Hexagonal HfZrFe4 from first principles

The starting structure is that of HfFe2 (P6_3/mmc), with half of the Hf replaced by Zr in one ordered arrangement.

PBEsol: plane-wave DFT (our DFT code), gave the structure
PET-OMat-S: machine-learned potential, relaxed for itself
r2SCAN: meta-GGA DFT (our DFT code), at the PBEsol geometry
RPBE: plane-wave DFT (VASP), at the PBEsol geometry

Computing times, on virtual CPUs of a shared Intel Xeon (Granite Rapids) server
Method | k-points | One run
PBEsol (our DFT code) | 8×8×4 | 79 s on 8 CPUs
RPBE (VASP) | 8×8×4 | not given
r2SCAN (our DFT code) | 8×8×4 | 3.9 min on 2 CPUs
PET-OMat-S | n/a | under 1 s on 1 CPU
One run is the wall time to compute the 12-atom cell from scratch, at fixed geometry with those k-points, plus any analysis of its bands, orbitals and charges, which differs between methods.

The density of states is a broadened average over interpolated bands, and can be 20% or more from the value at the Fermi level itself. Bulk HfZrFe4 was computed with parallel spins. At its relaxed geometry under PBEsol, the lower of two antiparallel starts ends within 15 meV per magnetic atom, so the true order is left open.

Hexagonal, P-6m2 (No. 187), with a = 4.877 Å, c = 7.953 Å
Fe 3j (0.5012, 0.0024, 0), 3k (0.1661, 0.3322, 1/2), 2h (1/3, 2/3, 0.249)
Zr 2g (0, 0, 0.188)
Hf 2i (2/3, 1/3, 0.313)

At 0 K, PET-OMat-S finds no imaginary vibration in a supercell of 48 atoms.

Formation energy (eV/atom): PBEsol gives −0.326, PET-OMat-S gives −0.286
Spin moment per atom (μB): PBEsol gives 0.92, r2SCAN gives 1.16, RPBE gives 0.98
Volume per atom (Å³): PBEsol gives 13.65, PET-OMat-S gives 14.23
Bulk modulus (GPa): PET-OMat-S gives 106
Density of states within 0.4 eV of E_F (states/eV per atom): PBEsol gives 0.99, r2SCAN gives 0.52, RPBE gives 0.90

It has no band gap in PBEsol, and the states at the Fermi level are mainly Fe d.